Monoclinic SnGe2CO8 from first principles

This crystal was derived from SnGe2SiO8 (P2; itself made from GeO2 by substitution) by replacing Si by C.

The geometry is from PBEsol (VASP, 520 eV cutoff) under symmetry constraints. Single-point runs followed with r2SCAN+rVV10 (VASP).

Computing times, on virtual CPUs of a shared server
Method | k-points | One run
PBEsol (VASP) | 7×6×7 | 3.8 min on 2 CPUs
r2SCAN+rVV10 (VASP) | 7×6×7 | 8.7 min on 2 CPUs
One run is the wall time to compute the 12-atom cell from scratch, at fixed geometry with those k-points, plus any analysis of its bands, orbitals and charges, which differs between methods.

A machine-learned potential finds that this structure, once disturbed, distorts and gains at least 77 meV per atom. The relaxed crystal lies within 0.1 Å of the higher symmetry P-4. In a test of crystals so near a higher symmetry, about one in twenty had stopped over 1 meV per atom short of its minimum. The formation energy's elemental references include diamond-cubic C.

Property | Method and value
Band gap (eV) | PBEsol gives 1.18, r2SCAN+rVV10 gives 1.77
Formation energy (eV/atom) | PBEsol gives −1.341
Volume per atom (Å³) | PBEsol gives 9.16
Harmonic-mean electron mass (m_e) | PBEsol gives 0.223, r2SCAN+rVV10 gives 0.252

In PBEsol the gap is indirect; the valence edge is mainly O p. The machine-learned potential PET-OMat-S has no result, as its cell changes shape by over a third as it relaxes.

The crystal is monoclinic, P2 (No. 3), with a = 4.393 Å, b = 5.681 Å, c = 4.404 Å, β = 90.2°. Its sites are O 2e (0.160, 0.883, 0.723), 2e (0.223, 0.616, 0.341), 2e (0.302, 0.103, 0.249), 2e (0.747, 0.399, 0.196); C 1b (0, 0.750, 1/2); Ge 1d (1/2, 0.308, 1/2), 1a (0, 0.195, 0); Sn 1c (1/2, 0.747, 0). Sn has 8 O at 2.07 to 2.46 Å; Ge has 6 O at 1.80 to 2.26 Å; C has 4 O at 1.42 to 1.43 Å.